Relaxed structures: Mg2RuH4

In Mg2RuH4, one Ru atom in 8 was replaced by Fe, Os or Ir. All runs used one cell of 56 atoms, in which the atoms and the lattice relaxed.

Mg2RuH4 (Cmcm), relaxed in r2SCAN+rVV10:
{"group": "Cmcm", "cell": {"a": 6.936, "b": 8.347, "c": 4.776}, "sites": [["H", "8f", 0, 0.2784, 0.5146], ["H", "8g", 0.2419, 0.1122, 0.75], ["Mg", "8g", 0.2109, 0.1409, 0.25], ["Ru", "4c", 0, 0.1319, 0.75]]}

Fe substituting for Ru in Mg2RuH4 (Cmcm), 1 in 8, relaxed in r2SCAN:
{"group": "Fmm2", "cell": {"a": 9.544, "b": 13.869, "c": 16.676}, "sites": [["Fe", "4a", 0, 0, 0.9418], ["H", "8c", 0, 0.113, 0.9326], ["H", "8c", 0, 0.1208, 0.4311], ["H", "8c", 0, 0.1286, 0.1807], ["H", "8c", 0, 0.1296, 0.6819], ["H", "8d", 0.1125, 0, 0.0098], ["H", "8d", 0.1176, 0, 0.5143], ["H", "8d", 0.1308, 0, 0.7367], ["H", "8d", 0.1339, 0, 0.2359], ["H", "16e", 0.1175, 0.2492, 0.2642], ["H", "16e", 0.1325, 0.249, 0.9849], ["H", "16e", 0.248, 0.1209, 0.8195], ["H", "16e", 0.2499, 0.1291, 0.5687], ["Mg", "8c", 0, 0.1044, 0.8069], ["Mg", "8c", 0, 0.1053, 0.3046], ["Mg", "8c", 0, 0.1426, 0.0536], ["Mg", "8c", 0, 0.1455, 0.5539], ["Mg", "16e", 0.2472, 0.1041, 0.9458], ["Mg", "16e", 0.249, 0.1448, 0.6957], ["Ru", "4a", 0, 0, 0.441], ["Ru", "8b", 0.25, 0.25, 0.0583], ["Ru", "8c", 0, 0.2495, 0.1909], ["Ru", "8d", 0.2487, 0, 0.8096]]}

Fe substituting for Ru in Mg2RuH4 (Cmcm), 1 in 8, relaxed in PBEsol:
{"group": "Fmm2", "cell": {"a": 9.474, "b": 13.751, "c": 16.769}, "sites": [["Fe", "4a", 0, 0, 0.9411], ["H", "8c", 0, 0.1141, 0.9316], ["H", "8c", 0, 0.1223, 0.4305], ["H", "8c", 0, 0.1272, 0.1803], ["H", "8c", 0, 0.1281, 0.6812], ["H", "8d", 0.1129, 0, 0.0089], ["H", "8d", 0.1184, 0, 0.5135], ["H", "8d", 0.1303, 0, 0.7373], ["H", "8d", 0.1327, 0, 0.2369], ["H", "16e", 0.1184, 0.2495, 0.2635], ["H", "16e", 0.1316, 0.2493, 0.9858], ["H", "16e", 0.249, 0.1223, 0.82], ["H", "16e", 0.2496, 0.1277, 0.5694], ["Mg", "8c", 0, 0.1058, 0.807], ["Mg", "8c", 0, 0.1068, 0.3049], ["Mg", "8c", 0, 0.1411, 0.0538], ["Mg", "8c", 0, 0.1442, 0.5541], ["Mg", "16e", 0.2469, 0.1053, 0.9457], ["Mg", "16e", 0.2491, 0.1435, 0.6955], ["Ru", "4a", 0, 0, 0.4402], ["Ru", "8b", 0.25, 0.25, 0.0592], ["Ru", "8c", 0, 0.2495, 0.1902], ["Ru", "8d", 0.249, 0, 0.8103]]}

Fe substituting for Ru in Mg2RuH4 (Cmcm), 1 in 8, relaxed in r2SCAN+rVV10:
{"group": "Fmm2", "cell": {"a": 9.515, "b": 13.795, "c": 16.651}, "sites": [["Fe", "4a", 0, 0, 0.9416], ["H", "8c", 0, 0.1136, 0.9325], ["H", "8c", 0, 0.1215, 0.431], ["H", "8c", 0, 0.1279, 0.1806], ["H", "8c", 0, 0.1288, 0.6817], ["H", "8d", 0.1129, 0, 0.0098], ["H", "8d", 0.1181, 0, 0.5144], ["H", "8d", 0.1304, 0, 0.7367], ["H", "8d", 0.1334, 0, 0.2359], ["H", "16e", 0.118, 0.2493, 0.2642], ["H", "16e", 0.132, 0.2491, 0.9849], ["H", "16e", 0.2481, 0.1216, 0.8196], ["H", "16e", 0.2499, 0.1284, 0.5688], ["Mg", "8c", 0, 0.1051, 0.8071], ["Mg", "8c", 0, 0.1059, 0.3048], ["Mg", "8c", 0, 0.142, 0.0538], ["Mg", "8c", 0, 0.1448, 0.5541], ["Mg", "16e", 0.2472, 0.1047, 0.9456], ["Mg", "16e", 0.249, 0.1441, 0.6955], ["Ru", "4a", 0, 0, 0.4409], ["Ru", "8b", 0.25, 0.25, 0.0585], ["Ru", "8c", 0, 0.2495, 0.1908], ["Ru", "8d", 0.2488, 0, 0.8097]]}

Os substituting for Ru in Mg2RuH4 (Cmcm), 1 in 8, relaxed in r2SCAN:
{"group": "Fmm2", "cell": {"a": 9.586, "b": 13.964, "c": 16.726}, "sites": [["H", "8c", 0, 0.1201, 0.4313], ["H", "8c", 0, 0.1208, 0.9318], ["H", "8c", 0, 0.1296, 0.6811], ["H", "8c", 0, 0.1302, 0.1816], ["H", "8d", 0.1174, 0, 0.0151], ["H", "8d", 0.1174, 0, 0.5141], ["H", "8d", 0.1323, 0, 0.2357], ["H", "8d", 0.1334, 0, 0.7353], ["H", "16e", 0.1172, 0.2496, 0.7643], ["H", "16e", 0.1328, 0.2498, 0.4858], ["H", "16e", 0.2493, 0.1201, 0.3185], ["H", "16e", 0.2497, 0.1299, 0.0687], ["Mg", "8c", 0, 0.1043, 0.8036], ["Mg", "8c", 0, 0.1047, 0.3044], ["Mg", "8c", 0, 0.1451, 0.5544], ["Mg", "8c", 0, 0.1459, 0.0548], ["Mg", "16e", 0.2497, 0.1048, 0.4455], ["Mg", "16e", 0.2498, 0.1454, 0.1956], ["Os", "4a", 0, 0, 0.9415], ["Ru", "4a", 0, 0, 0.4411], ["Ru", "8b", 0.25, 0.25, 0.0589], ["Ru", "8c", 0, 0.2497, 0.6913], ["Ru", "8d", 0.2497, 0, 0.3086]]}

Os substituting for Ru in Mg2RuH4 (Cmcm), 1 in 8, relaxed in PBEsol:
{"group": "Fmm2", "cell": {"a": 9.517, "b": 13.845, "c": 16.815}, "sites": [["H", "8c", 0, 0.1215, 0.4306], ["H", "8c", 0, 0.1224, 0.9312], ["H", "8c", 0, 0.1283, 0.6804], ["H", "8c", 0, 0.1288, 0.1809], ["H", "8d", 0.1182, 0, 0.5134], ["H", "8d", 0.1187, 0, 0.0142], ["H", "8d", 0.1315, 0, 0.2365], ["H", "8d", 0.1326, 0, 0.7361], ["H", "16e", 0.118, 0.2497, 0.7636], ["H", "16e", 0.132, 0.2498, 0.4866], ["H", "16e", 0.2496, 0.1215, 0.3191], ["H", "16e", 0.2497, 0.1285, 0.0693], ["Mg", "8c", 0, 0.1056, 0.8038], ["Mg", "8c", 0, 0.106, 0.3045], ["Mg", "8c", 0, 0.1438, 0.5546], ["Mg", "8c", 0, 0.1447, 0.0549], ["Mg", "16e", 0.2495, 0.1061, 0.4453], ["Mg", "16e", 0.2497, 0.144, 0.1955], ["Os", "4a", 0, 0, 0.9407], ["Ru", "4a", 0, 0, 0.4404], ["Ru", "8b", 0.25, 0.25, 0.0597], ["Ru", "8c", 0, 0.2497, 0.6905], ["Ru", "8d", 0.2498, 0, 0.3094]]}

Os substituting for Ru in Mg2RuH4 (Cmcm), 1 in 8, relaxed in r2SCAN+rVV10:
{"group": "Fmm2", "cell": {"a": 9.556, "b": 13.89, "c": 16.699}, "sites": [["H", "8c", 0, 0.1208, 0.4311], ["H", "8c", 0, 0.1215, 0.9317], ["H", "8c", 0, 0.129, 0.6809], ["H", "8c", 0, 0.1295, 0.1814], ["H", "8d", 0.1179, 0, 0.5141], ["H", "8d", 0.118, 0, 0.015], ["H", "8d", 0.1318, 0, 0.2357], ["H", "8d", 0.1329, 0, 0.7353], ["H", "16e", 0.1176, 0.2497, 0.7644], ["H", "16e", 0.1324, 0.2498, 0.4858], ["H", "16e", 0.2494, 0.1208, 0.3186], ["H", "16e", 0.2497, 0.1292, 0.0688], ["Mg", "8c", 0, 0.1049, 0.8038], ["Mg", "8c", 0, 0.1053, 0.3045], ["Mg", "8c", 0, 0.1444, 0.5546], ["Mg", "8c", 0, 0.1453, 0.055], ["Mg", "16e", 0.2496, 0.1054, 0.4453], ["Mg", "16e", 0.2497, 0.1447, 0.1954], ["Os", "4a", 0, 0, 0.9413], ["Ru", "4a", 0, 0, 0.441], ["Ru", "8b", 0.25, 0.25, 0.0591], ["Ru", "8c", 0, 0.2497, 0.6911], ["Ru", "8d", 0.2497, 0, 0.3088]]}

Ir substituting for Ru in Mg2RuH4 (Cmcm), 1 in 8, relaxed in r2SCAN:
{"group": "Fmm2", "cell": {"a": 9.592, "b": 13.903, "c": 16.779}, "sites": [["H", "8c", 0, 0.119, 0.9313], ["H", "8c", 0, 0.1208, 0.4316], ["H", "8c", 0, 0.1288, 0.1818], ["H", "8c", 0, 0.1293, 0.681], ["H", "8d", 0.1177, 0, 0.0124], ["H", "8d", 0.1179, 0, 0.514], ["H", "8d", 0.1313, 0, 0.7368], ["H", "8d", 0.1347, 0, 0.2378], ["H", "16e", 0.1177, 0.2497, 0.2641], ["H", "16e", 0.1319, 0.2495, 0.9854], ["H", "16e", 0.2478, 0.129, 0.0681], ["H", "16e", 0.2486, 0.121, 0.8191], ["Ir", "4a", 0, 0, 0.9409], ["Mg", "8c", 0, 0.1055, 0.3048], ["Mg", "8c", 0, 0.1057, 0.8023], ["Mg", "8c", 0, 0.1434, 0.5559], ["Mg", "8c", 0, 0.1481, 0.0557], ["Mg", "16e", 0.2438, 0.1074, 0.4448], ["Mg", "16e", 0.2496, 0.1451, 0.1953], ["Ru", "4a", 0, 0, 0.4414], ["Ru", "8b", 0.25, 0.25, 0.058], ["Ru", "8c", 0, 0.2499, 0.1915], ["Ru", "8d", 0.2477, 0, 0.8101]]}

Ir substituting for Ru in Mg2RuH4 (Cmcm), 1 in 8, relaxed in PBEsol:
{"group": "Fmm2", "cell": {"a": 9.52, "b": 13.782, "c": 16.87}, "sites": [["H", "8c", 0, 0.1208, 0.9308], ["H", "8c", 0, 0.1223, 0.4311], ["H", "8c", 0, 0.1273, 0.1813], ["H", "8c", 0, 0.128, 0.6805], ["H", "8d", 0.1189, 0, 0.5131], ["H", "8d", 0.1192, 0, 0.0116], ["H", "8d", 0.1309, 0, 0.7374], ["H", "8d", 0.1337, 0, 0.2387], ["H", "16e", 0.1187, 0.2497, 0.2633], ["H", "16e", 0.1308, 0.2495, 0.9862], ["H", "16e", 0.2483, 0.1276, 0.0687], ["H", "16e", 0.2485, 0.1225, 0.8195], ["Ir", "4a", 0, 0, 0.9401], ["Mg", "8c", 0, 0.1069, 0.3051], ["Mg", "8c", 0, 0.1071, 0.8027], ["Mg", "8c", 0, 0.1421, 0.556], ["Mg", "8c", 0, 0.1466, 0.056], ["Mg", "16e", 0.244, 0.1088, 0.4446], ["Mg", "16e", 0.2498, 0.1436, 0.1951], ["Ru", "4a", 0, 0, 0.4406], ["Ru", "8b", 0.25, 0.25, 0.0588], ["Ru", "8c", 0, 0.2498, 0.1907], ["Ru", "8d", 0.2476, 0, 0.8109]]}

Ir substituting for Ru in Mg2RuH4 (Cmcm), 1 in 8, relaxed in r2SCAN+rVV10:
{"group": "Fmm2", "cell": {"a": 9.56, "b": 13.825, "c": 16.76}, "sites": [["H", "8c", 0, 0.1198, 0.9311], ["H", "8c", 0, 0.1216, 0.4315], ["H", "8c", 0, 0.128, 0.1817], ["H", "8c", 0, 0.1287, 0.6809], ["H", "8d", 0.1182, 0, 0.0123], ["H", "8d", 0.1184, 0, 0.5139], ["H", "8d", 0.1308, 0, 0.7369], ["H", "8d", 0.1342, 0, 0.2379], ["H", "16e", 0.1182, 0.2497, 0.264], ["H", "16e", 0.1313, 0.2494, 0.9854], ["H", "16e", 0.2479, 0.1283, 0.0683], ["H", "16e", 0.2485, 0.1218, 0.8193], ["Ir", "4a", 0, 0, 0.9407], ["Mg", "8c", 0, 0.1061, 0.305], ["Mg", "8c", 0, 0.1064, 0.8026], ["Mg", "8c", 0, 0.1428, 0.5561], ["Mg", "8c", 0, 0.1473, 0.0558], ["Mg", "16e", 0.2439, 0.1081, 0.4446], ["Mg", "16e", 0.2497, 0.1444, 0.1951], ["Ru", "4a", 0, 0, 0.4411], ["Ru", "8b", 0.25, 0.25, 0.0582], ["Ru", "8c", 0, 0.2498, 0.1913], ["Ru", "8d", 0.2477, 0, 0.8104]]}
